Relaxed structures: InGaPAs

One point defect at a time was put into InGaPAs: P vacancy; Ga vacancy; In-on-As antisite. The perfect cell has 28 atoms. Its lattice was held, and the atoms relaxed.

A neutral In-on-As antisite in InGaPAs (R3m), 28-atom cell, spin-polarized, relaxed in PBE (VASP):
{"group": "R3", "cell": {"a": 10.956, "c": 20.277}, "sites": [["As", "9b", 0.0474, 0.2362, 0.6096], ["As", "9b", 0.1434, 0.712, 0.941], ["Ga", "3a", 0, 0, 0.5688], ["Ga", "9b", 0.0459, 0.2397, 0.2364], ["Ga", "9b", 0.1338, 0.7168, 0.566], ["In", "3a", 0, 0, 0.0786], ["In", "3a", 0, 0, 0.9428], ["In", "9b", 0.0495, 0.2392, 0.7412], ["In", "9b", 0.1457, 0.7174, 0.0723], ["P", "3a", 0, 0, 0.4514], ["P", "9b", 0.048, 0.2399, 0.1201], ["P", "9b", 0.1411, 0.7163, 0.4494]]}
